Relaxed structures: Lu2O3

Films of Lu2O3 with (0001) faces were cut to different thicknesses. Each has the bulk's composition, and bare surfaces. The in-plane lattice was held at the bulk's, and all atoms relaxed.

Lu2O3 (R-3c), relaxed in r2SCAN+SOC:
{"group": "R-3c", "cell": {"a": 5.628, "c": 14.843}, "sites": [["Lu", "12c", 0, 0, 0.1426], ["O", "18e", 0, 0.2947, 0.25]]}

The (0001) surface of Lu2O3 (R-3c), 4.9 Å film, relaxed in HSE06:
10
Lattice="5.6447 0 0 -2.8223 4.8884 0 0 0 17.2018" pbc="T T F"
Lu 2.822 1.629 6.759
O 0.905 1.629 7.396
O -1.864 3.29 7.396
O 0.958 4.858 7.396
Lu 0 0 8.601
Lu 0 3.259 8.601
O -0.905 1.629 9.805
O 1.864 3.29 9.805
O -0.958 4.858 9.805
Lu 2.822 1.629 10.443

The (0001) surface of Lu2O3 (R-3c), 4.9 Å film, relaxed in PBEsol:
10
Lattice="5.6126 0 0 -2.8063 4.8606 0 0 0 17.2018" pbc="T T F"
Lu 2.806 1.62 6.766
O 0.897 1.62 7.403
O -1.852 3.274 7.403
O 0.955 4.827 7.403
Lu 0 0 8.601
Lu 0 3.24 8.601
O -0.897 1.62 9.799
O 1.852 3.274 9.799
O -0.955 4.827 9.799
Lu 2.806 1.62 10.436

The (0001) surface of Lu2O3 (R-3c), 4.9 Å film, relaxed in r2SCAN:
10
Lattice="5.6314 0 0 -2.8157 4.8769 0 0 0 17.2018" pbc="T T F"
Lu 2.816 1.626 6.756
O 0.903 1.626 7.4
O -1.86 3.282 7.4
O 0.956 4.846 7.4
Lu 0 0 8.601
Lu 0 3.251 8.601
O -0.903 1.626 9.802
O 1.86 3.282 9.802
O -0.956 4.846 9.802
Lu 2.816 1.626 10.446

The (0001) surface of Lu2O3 (R-3c), 7.4 Å film, relaxed in HSE06:
15
Lattice="5.6447 0 0 -2.8223 4.8884 0 0 0 19.6619" pbc="T T F"
Lu 2.822 1.629 6.892
O 0.856 1.709 7.357
O -1.77 3.292 7.357
O 0.914 4.775 7.357
Lu 0 0 8.306
Lu 0 3.259 8.739
O 1.727 0 9.831
O -0.864 1.496 9.831
O 1.959 3.392 9.831
Lu 2.822 1.629 10.923
Lu 0 0 11.356
O 3.736 0.113 12.305
O 1.052 1.596 12.305
O 3.679 3.179 12.305
Lu 0 3.259 12.77

The (0001) surface of Lu2O3 (R-3c), 7.4 Å film, relaxed in PBEsol:
15
Lattice="5.6126 0 0 -2.8063 4.8606 0 0 0 19.6619" pbc="T T F"
Lu 2.806 1.62 6.94
O 0.84 1.706 7.375
O -1.749 3.281 7.375
O 0.909 4.735 7.375
Lu 0 0 8.312
Lu 0 3.24 8.753
O 1.719 0 9.831
O -0.859 1.488 9.831
O 1.947 3.372 9.831
Lu 2.806 1.62 10.909
Lu 0 0 11.35
O 3.716 0.126 12.287
O 1.057 1.58 12.287
O 3.646 3.155 12.287
Lu 0 3.24 12.722

The (0001) surface of Lu2O3 (R-3c), 7.4 Å film, relaxed in r2SCAN:
15
Lattice="5.6314 0 0 -2.8157 4.8769 0 0 0 19.6619" pbc="T T F"
Lu 2.816 1.626 6.899
O 0.852 1.708 7.366
O -1.763 3.285 7.366
O 0.911 4.761 7.366
Lu 0 0 8.308
Lu 0 3.251 8.748
O 1.725 0 9.831
O -0.863 1.494 9.831
O 1.953 3.383 9.831
Lu 2.816 1.626 10.914
Lu 0 0 11.354
O 3.727 0.116 12.296
O 1.053 1.592 12.296
O 3.668 3.169 12.296
Lu 0 3.251 12.763

The (0001) surface of Lu2O3 (R-3c), 9.8 Å film, relaxed in HSE06:
20
Lattice="5.6447 0 0 -2.8223 4.8884 0 0 0 22.1219" pbc="T T F"
Lu 2.822 1.629 6.781
O 0.886 1.719 7.344
O -1.776 3.261 7.344
O 0.89 4.796 7.344
Lu 0 0 8.283
Lu 0 3.259 8.752
O -0.843 1.468 9.798
O 1.973 3.425 9.798
O -1.13 4.885 9.798
Lu 2.822 1.629 10.715
Lu 0 0 11.407
O 3.665 0.162 12.324
O 1.13 1.633 12.324
O 3.672 3.093 12.324
Lu 0 3.259 13.37
Lu 2.822 1.629 13.839
O -0.89 1.722 14.778
O 1.776 3.257 14.778
O -0.886 4.798 14.778
Lu 0 0 15.341

The (0001) surface of Lu2O3 (R-3c), 9.8 Å film, relaxed in PBEsol:
20
Lattice="5.6126 0 0 -2.8063 4.8606 0 0 0 22.1219" pbc="T T F"
Lu 2.806 1.62 6.802
O 0.883 1.717 7.381
O -1.761 3.237 7.381
O 0.878 4.767 7.381
Lu 0 0 8.304
Lu 0 3.24 8.789
O -0.83 1.459 9.818
O 1.958 3.413 9.818
O -1.128 4.85 9.818
Lu 2.806 1.62 10.707
Lu 0 0 11.415
O 3.636 0.162 12.304
O 1.128 1.631 12.304
O 3.655 3.068 12.304
Lu 0 3.24 13.333
Lu 2.806 1.62 13.818
O -0.878 1.714 14.741
O 1.761 3.244 14.741
O -0.883 4.764 14.741
Lu 0 0 15.32

The (0001) surface of Lu2O3 (R-3c), 9.8 Å film, relaxed in r2SCAN:
20
Lattice="5.6314 0 0 -2.8157 4.8769 0 0 0 22.1219" pbc="T T F"
Lu 2.816 1.626 6.783
O 0.887 1.718 7.36
O -1.771 3.25 7.36
O 0.885 4.786 7.36
Lu 0 0 8.292
Lu 0 3.251 8.769
O -0.838 1.466 9.807
O 1.965 3.418 9.807
O -1.127 4.87 9.807
Lu 2.816 1.626 10.711
Lu 0 0 11.411
O 3.654 0.16 12.315
O 1.127 1.633 12.315
O 3.666 3.084 12.315
Lu 0 3.251 13.353
Lu 2.816 1.626 13.83
O -0.885 1.717 14.762
O 1.771 3.253 14.762
O -0.887 4.785 14.762
Lu 0 0 15.339

The (0001) surface of Lu2O3 (R-3c), 9.8 Å film, relaxed in r2SCAN+SOC:
20
Lattice="5.6277 0 0 -2.8139 4.8737 0 0 0 22.1219" pbc="T T F"
Lu 2.814 1.625 6.787
O 0.886 1.717 7.362
O -1.77 3.248 7.362
O 0.884 4.783 7.362
Lu 0 0 8.292
Lu 0 3.249 8.771
O -0.838 1.465 9.807
O 1.964 3.416 9.807
O -1.126 4.867 9.807
Lu 2.814 1.625 10.712
Lu 0 0 11.41
O 3.652 0.16 12.315
O 1.126 1.631 12.315
O 3.664 3.083 12.315
Lu 0 3.249 13.351
Lu 2.814 1.625 13.83
O -0.884 1.716 14.76
O 1.77 3.25 14.76
O -0.886 4.781 14.76
Lu 0 0 15.335
